Relaxed structures: Al6N5As

In Al6N5As, every As atom was replaced by P or Sb. Each began in the structure of Al6N5As, and the atoms and the lattice relaxed within its symmetry.

Al6N5As (R3), relaxed in vdW-DF2 (VASP):
{"group": "R3", "cell": {"a": 5.736, "c": 16.059}, "sites": [["Al", "3a", 0, 0, 0.1535], ["Al", "3a", 0, 0, 0.4943], ["Al", "3a", 0, 0, 0.838], ["Al", "9b", 0.0066, 0.6155, 0.338], ["As", "3a", 0, 0, 0.2972], ["N", "3a", 0, 0, 0.6222], ["N", "3a", 0, 0, 0.9634], ["N", "9b", 0.0086, 0.6845, 0.7925]]}

Al6N5As (R3), relaxed in r2SCAN0 (VASP):
{"group": "R3", "cell": {"a": 5.606, "c": 15.589}, "sites": [["Al", "3a", 0, 0, 0.1615], ["Al", "3a", 0, 0, 0.5078], ["Al", "3a", 0, 0, 0.8466], ["Al", "9b", 0.0618, 0.721, 0.9954], ["As", "3a", 0, 0, 0.7011], ["N", "3a", 0, 0, 0.0365], ["N", "3a", 0, 0, 0.3794], ["N", "9b", 0.0184, 0.6757, 0.8737]]}

Al6N5P (R3), relaxed in PBEsol (VASP):
{"group": "R3", "cell": {"a": 5.607, "c": 15.578}, "sites": [["Al", "3a", 0, 0, 0.1617], ["Al", "3a", 0, 0, 0.5078], ["Al", "3a", 0, 0, 0.8448], ["Al", "9b", 0.0547, 0.7142, 0.9959], ["N", "3a", 0, 0, 0.0368], ["N", "3a", 0, 0, 0.3797], ["N", "9b", 0.0158, 0.6736, 0.8734], ["P", "3a", 0, 0, 0.7013]]}

Al6N5P (R3), relaxed in r2SCAN (VASP):
{"group": "R3", "cell": {"a": 5.596, "c": 15.575}, "sites": [["Al", "3a", 0, 0, 0.1548], ["Al", "3a", 0, 0, 0.4933], ["Al", "3a", 0, 0, 0.8381], ["Al", "9b", 0.0067, 0.621, 0.3374], ["N", "3a", 0, 0, 0.6212], ["N", "3a", 0, 0, 0.9632], ["N", "9b", 0.0065, 0.6818, 0.7931], ["P", "3a", 0, 0, 0.2977]]}

Al6N5Sb (R3), relaxed in PBEsol (VASP):
{"group": "R3", "cell": {"a": 5.737, "c": 15.94}, "sites": [["Al", "3a", 0, 0, 0.152], ["Al", "3a", 0, 0, 0.489], ["Al", "3a", 0, 0, 0.8391], ["Al", "9b", 0.0086, 0.5805, 0.3391], ["N", "3a", 0, 0, 0.6163], ["N", "3a", 0, 0, 0.9621], ["N", "9b", 0.0106, 0.6459, 0.4595], ["Sb", "3a", 0, 0, 0.3059]]}

Al6N5Sb (R3), relaxed in r2SCAN (VASP):
{"group": "R3", "cell": {"a": 5.739, "c": 15.925}, "sites": [["Al", "3a", 0, 0, 0.1612], ["Al", "3a", 0, 0, 0.5102], ["Al", "3a", 0, 0, 0.8486], ["Al", "9b", 0.0901, 0.7485, 0.9944], ["N", "3a", 0, 0, 0.0375], ["N", "3a", 0, 0, 0.3824], ["N", "9b", 0.0313, 0.6876, 0.8739], ["Sb", "3a", 0, 0, 0.6954]]}

Al6N5Sb (R3), relaxed in vdW-DF2 (VASP):
{"group": "R3", "cell": {"a": 5.857, "c": 16.344}, "sites": [["Al", "3a", 0, 0, 0.1618], ["Al", "3a", 0, 0, 0.5071], ["Al", "3a", 0, 0, 0.8493], ["Al", "9b", 0.0814, 0.7407, 0.9944], ["N", "3a", 0, 0, 0.0367], ["N", "3a", 0, 0, 0.3796], ["N", "9b", 0.0299, 0.6859, 0.8746], ["Sb", "3a", 0, 0, 0.6987]]}

Al6N5Sb (R3), relaxed in r2SCAN0 (VASP):
{"group": "R3", "cell": {"a": 5.706, "c": 15.852}, "sites": [["Al", "3a", 0, 0, 0.1511], ["Al", "3a", 0, 0, 0.4903], ["Al", "3a", 0, 0, 0.8389], ["Al", "9b", 0.0083, 0.5859, 0.339], ["N", "3a", 0, 0, 0.618], ["N", "3a", 0, 0, 0.9629], ["N", "9b", 0.0106, 0.6472, 0.4593], ["Sb", "3a", 0, 0, 0.3038]]}
